Relaxed structures: In

In pure In at 1 GPa, every In atom was replaced by Sn or Sb. Each began in the structure of In, and the atoms and the lattice relaxed at 1 GPa within its symmetry.

Sn (Immm), at 1 GPa, relaxed in PBE (VASP):
{"group": "Immm", "cell": {"a": 3.356, "b": 3.398, "c": 4.805}, "sites": [["Sn", "2c", 0, 0, 0.5]]}

Sb (P6/mmm), at 1 GPa, relaxed in PBE (VASP):
{"group": "P6/mmm", "cell": {"a": 3.28, "c": 3.076}, "sites": [["Sb", "1a", 0, 0, 0]]}
